Relaxed structures: Al2BAs3

One point defect at a time was put into Al2BAs3: Al vacancy (site 1 of 2); As-on-Al antisite (site 1 of 2); Al vacancy (site 2 of 2). The perfect cell has 24 atoms. Its lattice was held, and the atoms relaxed.

A neutral Al vacancy (site 1 of 2) in Al2BAs3 (P3m1), 24-atom cell, spin-polarized, relaxed in PBEsol (VASP):
{"group": "P3m1", "cell": {"a": 7.602, "c": 9.506}, "sites": [["Al", "1b", "1/3", "2/3", 0.6494], ["Al", "3d", 0.0083, 0.5042, 0.0136], ["Al", "3d", 0.3146, 0.1573, 0.6577], ["As", "1a", 0, 0, 0.7878], ["As", "1b", "1/3", "2/3", 0.3857], ["As", "1c", "2/3", "1/3", 0.109], ["As", "3d", 0.1459, 0.2918, 0.1033], ["As", "3d", 0.3318, 0.1659, 0.3948], ["As", "3d", 0.5012, 0.0023, 0.7533], ["B", "1c", "2/3", "1/3", 0.3286], ["B", "3d", 0.164, 0.3281, 0.3205]]}

A neutral As-on-Al antisite (site 1 of 2) in Al2BAs3 (P3m1), 24-atom cell, relaxed in PBEsol (VASP):
{"group": "P3m1", "cell": {"a": 7.602, "c": 9.506}, "sites": [["Al", "1b", "1/3", "2/3", 0.6564], ["Al", "3d", 0.3402, 0.1701, 0.65], ["Al", "3d", 0.5013, 0.0026, 0.0089], ["As", "1a", 0, 0, 0.0086], ["As", "1a", 0, 0, 0.7218], ["As", "1b", "1/3", "2/3", 0.3982], ["As", "1c", "2/3", "1/3", 0.1069], ["As", "3d", 0.0002, 0.5001, 0.755], ["As", "3d", 0.1713, 0.3426, 0.1183], ["As", "3d", 0.3389, 0.1694, 0.3938], ["B", "1c", "2/3", "1/3", 0.3236], ["B", "3d", 0.1667, 0.3334, 0.3354]]}

A neutral Al vacancy (site 2 of 2) in Al2BAs3 (P3m1), 24-atom cell, relaxed in PBEsol (VASP):
{"group": "P3m1", "cell": {"a": 7.602, "c": 9.506}, "sites": [["Al", "1a", 0, 0, 0.014], ["Al", "3d", 0.0015, 0.5008, 0.9996], ["Al", "3d", 0.3429, 0.1715, 0.6619], ["As", "1a", 0, 0, 0.7555], ["As", "1b", "1/3", "2/3", 0.4034], ["As", "1c", "2/3", "1/3", 0.1055], ["As", "3d", 0.0511, 0.5256, 0.7422], ["As", "3d", 0.1696, 0.3391, 0.1124], ["As", "3d", 0.3338, 0.1669, 0.3979], ["B", "1c", "2/3", "1/3", 0.3261], ["B", "3d", 0.1686, 0.3372, 0.3331]]}
